Relaxed structures: Al2AsSb

In Al2AsSb, a fraction x of the As atoms was replaced by P. Every composition used one cell of 12 atoms with 3 of these sites, and the atoms and the lattice relaxed.

Al2PSb (Cm), relaxed in PBE:
{"group": "Cm", "cell": {"a": 7.169, "b": 4.139, "c": 7.207, "beta": 109.35}, "sites": [["Al", "2a", 0.0084, 0.5, 0.525], ["Al", "2a", 0.4924, 0.5, 0.9774], ["P", "2a", 0.1253, 0.5, 0.8762], ["Sb", "2a", 0.1239, 0, 0.3714]]}
